Relaxed structures: InGa5Al2Sb8

In InGa5Al2Sb8, every Sb atom was replaced by P or As. Each began in the structure of InGa5Al2Sb8, and the atoms and the lattice relaxed within its symmetry.

InGa5Al2P8 (Cm), relaxed in PBEsol (VASP):
{"group": "Cm", "cell": {"a": 26.445, "b": 3.876, "c": 6.711, "beta": 104.7}, "sites": [["Al", "2a", 0.0001, 0.5, 0.8329], ["Al", "2a", 0.2493, 0, 0.5822], ["Ga", "2a", 0.1263, 0, 0.7956], ["Ga", "2a", 0.1271, 0.5, 0.2917], ["Ga", "2a", 0.2506, 0.5, 0.0838], ["Ga", "2a", 0.3726, 0, 0.0364], ["Ga", "2a", 0.3734, 0.5, 0.5428], ["In", "2a", 0.4992, 0.5, 0.3334], ["P", "2a", 0.0337, 0, 0.7155], ["P", "2a", 0.0355, 0.5, 0.1868], ["P", "2a", 0.1564, 0, 0.4908], ["P", "2a", 0.158, 0.5, 0.9908], ["P", "2a", 0.2803, 0, 0.9457], ["P", "2a", 0.2807, 0.5, 0.4483], ["P", "2a", 0.4008, 0.5, 0.2342], ["P", "2a", 0.4062, 0, 0.7393]]}

InGa5Al2As8 (Cm), relaxed in PBEsol (VASP):
{"group": "Cm", "cell": {"a": 27.493, "b": 4.035, "c": 6.976, "beta": 104.7}, "sites": [["Al", "2a", 0.2508, 0.5, 0.4178], ["Al", "2a", 0.4999, 0, 0.1672], ["As", "2a", 0.0936, 0.5, 0.2611], ["As", "2a", 0.0988, 0, 0.7658], ["As", "2a", 0.2194, 0, 0.5509], ["As", "2a", 0.2196, 0.5, 0.0544], ["As", "2a", 0.342, 0, 0.0093], ["As", "2a", 0.3437, 0.5, 0.5095], ["As", "2a", 0.4648, 0, 0.8127], ["As", "2a", 0.4665, 0.5, 0.2849], ["Ga", "2a", 0.1265, 0, 0.4574], ["Ga", "2a", 0.1272, 0.5, 0.9637], ["Ga", "2a", 0.2493, 0, 0.9158], ["Ga", "2a", 0.3731, 0, 0.7084], ["Ga", "2a", 0.3738, 0.5, 0.2046], ["In", "2a", 0.0007, 0, 0.6663]]}
